Relaxed structures: ZrMn2P2

In ZrMn2P2, every Zr atom was replaced by Sc, Ti, Hf or Ta. Each began in the structure of ZrMn2P2, and the atoms and the lattice relaxed within its symmetry.

ZrMn2P2 (I4/mmm), relaxed in optPBE-vdW (VASP):
{"group": "I4/mmm", "cell": {"a": 3.853, "c": 9.07}, "sites": [["Mn", "4d", 0, 0.5, 0.25], ["P", "4e", 0, 0, 0.37], ["Zr", "2a", 0, 0, 0]]}

ZrMn2P2 (I4/mmm), relaxed in BLYP (VASP):
{"group": "I4/mmm", "cell": {"a": 3.904, "c": 9.17}, "sites": [["Mn", "4d", 0, 0.5, 0.25], ["P", "4e", 0, 0, 0.368], ["Zr", "2a", 0, 0, 0]]}

ZrMn2P2 (I4/mmm), relaxed in r2SCAN (VASP):
{"group": "I4/mmm", "cell": {"a": 3.821, "c": 8.956}, "sites": [["Mn", "4d", 0, 0.5, 0.25], ["P", "4e", 0, 0, 0.3692], ["Zr", "2a", 0, 0, 0]]}

ScMn2P2 (I4/mmm), spin-polarized, relaxed in optPBE-vdW (VASP):
{"group": "I4/mmm", "cell": {"a": 3.82, "c": 9.274}, "sites": [["Mn", "4d", 0, 0.5, 0.25], ["P", "4e", 0, 0, 0.3734], ["Sc", "2a", 0, 0, 0]]}

ScMn2P2 (I4/mmm), spin-polarized, relaxed in BLYP (VASP):
{"group": "I4/mmm", "cell": {"a": 3.867, "c": 9.408}, "sites": [["Mn", "4d", 0, 0.5, 0.25], ["P", "4e", 0, 0, 0.3718], ["Sc", "2a", 0, 0, 0]]}

ScMn2P2 (I4/mmm), spin-polarized, relaxed in r2SCAN (VASP) (doubtful):
{"group": "I4/mmm", "cell": {"a": 3.685, "c": 10.014}, "sites": [["Mn", "4d", 0, 0.5, 0.25], ["P", "4e", 0, 0, 0.3891], ["Sc", "2a", 0, 0, 0]]}

TiMn2P2 (I4/mmm), relaxed in optPBE-vdW (VASP):
{"group": "I4/mmm", "cell": {"a": 3.81, "c": 8.838}, "sites": [["Mn", "4d", 0, 0.5, 0.25], ["P", "4e", 0, 0, 0.3738], ["Ti", "2a", 0, 0, 0]]}

TiMn2P2 (I4/mmm), relaxed in BLYP (VASP):
{"group": "I4/mmm", "cell": {"a": 3.866, "c": 8.895}, "sites": [["Mn", "4d", 0, 0.5, 0.25], ["P", "4e", 0, 0, 0.3724], ["Ti", "2a", 0, 0, 0]]}

TiMn2P2 (I4/mmm), relaxed in r2SCAN (VASP):
{"group": "I4/mmm", "cell": {"a": 3.78, "c": 8.706}, "sites": [["Mn", "4d", 0, 0.5, 0.25], ["P", "4e", 0, 0, 0.3731], ["Ti", "2a", 0, 0, 0]]}

HfMn2P2 (I4/mmm), relaxed in optPBE-vdW (VASP):
{"group": "I4/mmm", "cell": {"a": 3.856, "c": 8.923}, "sites": [["Hf", "2a", 0, 0, 0], ["Mn", "4d", 0, 0.5, 0.25], ["P", "4e", 0, 0, 0.3711]]}

HfMn2P2 (I4/mmm), relaxed in BLYP (VASP):
{"group": "I4/mmm", "cell": {"a": 3.908, "c": 9.003}, "sites": [["Hf", "2a", 0, 0, 0], ["Mn", "4d", 0, 0.5, 0.25], ["P", "4e", 0, 0, 0.3696]]}

TaMn2P2 (I4/mmm), unstable to distortion according to a learned potential, relaxed in optPBE-vdW (VASP):
{"group": "I4/mmm", "cell": {"a": 3.805, "c": 8.834}, "sites": [["Mn", "4d", 0, 0.5, 0.25], ["P", "4e", 0, 0, 0.3742], ["Ta", "2a", 0, 0, 0]]}

TaMn2P2 (I4/mmm), unstable to distortion according to a learned potential, relaxed in BLYP (VASP):
{"group": "I4/mmm", "cell": {"a": 3.866, "c": 8.877}, "sites": [["Mn", "4d", 0, 0.5, 0.25], ["P", "4e", 0, 0, 0.3728], ["Ta", "2a", 0, 0, 0]]}

TaMn2P2 (I4/mmm), unstable to distortion according to a learned potential, relaxed in r2SCAN (VASP):
{"group": "I4/mmm", "cell": {"a": 3.785, "c": 8.657}, "sites": [["Mn", "4d", 0, 0.5, 0.25], ["P", "4e", 0, 0, 0.3729], ["Ta", "2a", 0, 0, 0]]}

TaMn2P2 (I4/mmm), held on the lattice of ZrMn2P2, relaxed in PBEsol (Quantum ESPRESSO):
{"group": "I4/mmm", "cell": {"a": 3.789, "c": 8.982}, "sites": [["Mn", "4d", 0, 0.5, 0.25], ["P", "4e", 0, 0, 0.3738], ["Ta", "2a", 0, 0, 0]]}

TaMn2P2 (I4/mmm), held on the lattice of ZrMn2P2, relaxed in optPBE-vdW (VASP):
{"group": "I4/mmm", "cell": {"a": 3.853, "c": 9.07}, "sites": [["Mn", "4d", 0, 0.5, 0.25], ["P", "4e", 0, 0, 0.3733], ["Ta", "2a", 0, 0, 0]]}

TaMn2P2 (I4/mmm), held on the lattice of ZrMn2P2, relaxed in BLYP (VASP):
{"group": "I4/mmm", "cell": {"a": 3.904, "c": 9.17}, "sites": [["Mn", "4d", 0, 0.5, 0.25], ["P", "4e", 0, 0, 0.3717], ["Ta", "2a", 0, 0, 0]]}

TaMn2P2 (I4/mmm), held on the lattice of ZrMn2P2, relaxed in r2SCAN (VASP):
{"group": "I4/mmm", "cell": {"a": 3.821, "c": 8.956}, "sites": [["Mn", "4d", 0, 0.5, 0.25], ["P", "4e", 0, 0, 0.3723], ["Ta", "2a", 0, 0, 0]]}
